Crystal record: Eu6ZnIn (P-6m2)

This crystal was modelled from Eu6CdIn (P-6m2; itself made from Sc3In by substitution) by replacing Cd by Zn.

Method
The DFT code relaxed the cell in PBEsol, with the DFT code's soft PAW datasets, plane waves to 420 eV, Gaussian smearing of 0.1 eV. That geometry also served for r2SCAN. A copy was also relaxed with the machine-learned potential PET-OMat-S.

Computing times, on virtual CPUs of a shared Intel Xeon (Granite Rapids) server
Method | k-points | One run
PBEsol | 6×6×6 | 2.3 min on 6 CPUs
r2SCAN | 6×6×6 | 4.6 min on 4 CPUs
PET-OMat-S | n/a | under 1 s on 1 CPU
One run is the wall time to compute the 8-atom cell from scratch, at fixed geometry with those k-points, plus any analysis of its bands, orbitals and charges, which differs between methods.

A machine-learned potential finds that this structure, once disturbed, distorts and gains at least 42 meV per atom. The density of states is a broadened average over interpolated bands, and can be 20% or more from the value at the Fermi level itself. The orbitals' densities at the program's own Fermi level add up to more than the PBEsol density of states. Two such values in three are over 10% too low, and some by half. PBEsol: Without U the 4f levels lie too near the Fermi level. r2SCAN: Without U the 4f levels lie too near the Fermi level. Bulk Eu6ZnIn was computed with parallel spins. At its relaxed geometry under PBEsol, the lower of two antiparallel starts ends within 15 meV per magnetic atom, so the true order is left open.

Properties
Property | PBEsol | PET-OMat-S | r2SCAN
Formation energy (eV/atom) | −0.187 | −0.148 | n/a
Spin moment per atom (μB) | 5.54 | n/a | 5.74
Volume per atom (Å³) | 30.05 | 33.68 | n/a
Bulk modulus (GPa) | n/a | 18 | n/a
Density of states at E_F (states/eV per atom) | 1.64 | n/a | 1.07

It has no band gap in PBEsol, and the states at the Fermi level are mainly Eu f and Eu d.

Stability
At 0 K, PET-OMat-S finds it unstable, with imaginary vibration at the zone centre (down to 34i cm⁻¹).

Structure
Hexagonal, P-6m2 (No. 187), with a = 7.053 Å, c = 5.580 Å
Zn 1a (0, 0, 0)
In 1d (1/3, 2/3, 1/2)
Eu 3j (0.0142, 0.5071, 0), 3k (0.3186, 0.1593, 1/2)